Relaxed structures: TiTaRu6

In TiTaRu6, one Ru atom in 24 (next to 8 Ru and 4 Ti) was replaced by Ni or Pd. All runs used one cell of 32 atoms, in which the atoms and the lattice relaxed.

TiTaRu6 (P4/mmm), relaxed in HSE06:
{"group": "P4/mmm", "cell": {"a": 3.823, "c": 7.708}, "sites": [["Ru", "1b", 0, 0, 0.5], ["Ru", "1c", 0.5, 0.5, 0], ["Ru", "4i", 0, 0.5, 0.2539], ["Ta", "1a", 0, 0, 0], ["Ti", "1d", 0.5, 0.5, 0.5]]}

Ni substituting for Ru (next to 8 Ru and 4 Ti) in TiTaRu6 (P4/mmm), 1 in 24, relaxed in r2SCAN:
{"group": "I4/mmm", "cell": {"a": 7.675, "c": 15.445}, "sites": [["Ni", "2b", 0, 0, 0.5], ["Ru", "2a", 0, 0, 0], ["Ru", "4c", 0, 0.5, 0], ["Ru", "8f", 0.25, 0.25, 0.25], ["Ru", "16n", 0, 0.2451, 0.3779], ["Ru", "16n", 0, 0.2519, 0.1228], ["Ta", "4d", 0, 0.5, 0.25], ["Ta", "4e", 0, 0, 0.2452], ["Ti", "8h", 0.2492, 0.2492, 0]]}

Ni substituting for Ru (next to 8 Ru and 4 Ti) in TiTaRu6 (P4/mmm), 1 in 24, relaxed in PBEsol:
{"group": "I4/mmm", "cell": {"a": 7.638, "c": 15.366}, "sites": [["Ni", "2b", 0, 0, 0.5], ["Ru", "2a", 0, 0, 0], ["Ru", "4c", 0, 0.5, 0], ["Ru", "8f", 0.25, 0.25, 0.25], ["Ru", "16n", 0, 0.246, 0.3778], ["Ru", "16n", 0, 0.2512, 0.1225], ["Ta", "4d", 0, 0.5, 0.25], ["Ta", "4e", 0, 0, 0.2464], ["Ti", "8h", 0.2497, 0.2497, 0.5]]}

Ni substituting for Ru (next to 8 Ru and 4 Ti) in TiTaRu6 (P4/mmm), 1 in 24, relaxed in HSE06:
{"group": "I4/mmm", "cell": {"a": 7.642, "c": 15.365}, "sites": [["Ni", "2b", 0, 0, 0.5], ["Ru", "2a", 0, 0, 0], ["Ru", "4c", 0, 0.5, 0], ["Ru", "8f", 0.25, 0.25, 0.25], ["Ru", "16n", 0, 0.2396, 0.3784], ["Ru", "16n", 0, 0.2557, 0.1231], ["Ta", "4d", 0, 0.5, 0.25], ["Ta", "4e", 0, 0, 0.238], ["Ti", "8h", 0.2442, 0.2442, 0]]}

Pd substituting for Ru (next to 8 Ru and 4 Ti) in TiTaRu6 (P4/mmm), 1 in 24, relaxed in r2SCAN:
{"group": "I4/mmm", "cell": {"a": 7.687, "c": 15.533}, "sites": [["Pd", "2b", 0, 0, 0.5], ["Ru", "2a", 0, 0, 0], ["Ru", "4c", 0, 0.5, 0], ["Ru", "8f", 0.25, 0.25, 0.25], ["Ru", "16n", 0, 0.25, 0.3758], ["Ru", "16n", 0, 0.2513, 0.1238], ["Ta", "4d", 0, 0.5, 0.25], ["Ta", "4e", 0, 0, 0.2468], ["Ti", "8h", 0.2451, 0.2451, 0]]}

Pd substituting for Ru (next to 8 Ru and 4 Ti) in TiTaRu6 (P4/mmm), 1 in 24, relaxed in PBEsol:
{"group": "I4/mmm", "cell": {"a": 7.65, "c": 15.448}, "sites": [["Pd", "2b", 0, 0, 0.5], ["Ru", "2a", 0, 0, 0], ["Ru", "4c", 0, 0.5, 0], ["Ru", "8f", 0.25, 0.25, 0.25], ["Ru", "16n", 0, 0.2503, 0.3759], ["Ru", "16n", 0, 0.2509, 0.1235], ["Ta", "4d", 0, 0.5, 0.25], ["Ta", "4e", 0, 0, 0.2477], ["Ti", "8h", 0.2462, 0.2462, 0]]}

Pd substituting for Ru (next to 8 Ru and 4 Ti) in TiTaRu6 (P4/mmm), 1 in 24, relaxed in HSE06:
{"group": "I4/mmm", "cell": {"a": 7.654, "c": 15.441}, "sites": [["Pd", "2b", 0, 0, 0.5], ["Ru", "2a", 0, 0, 0], ["Ru", "4c", 0, 0.5, 0], ["Ru", "8f", 0.25, 0.25, 0.25], ["Ru", "16n", 0, 0.2472, 0.3759], ["Ru", "16n", 0, 0.2542, 0.1236], ["Ta", "4d", 0, 0.5, 0.25], ["Ta", "4e", 0, 0, 0.2409], ["Ti", "8h", 0.2427, 0.2427, 0]]}
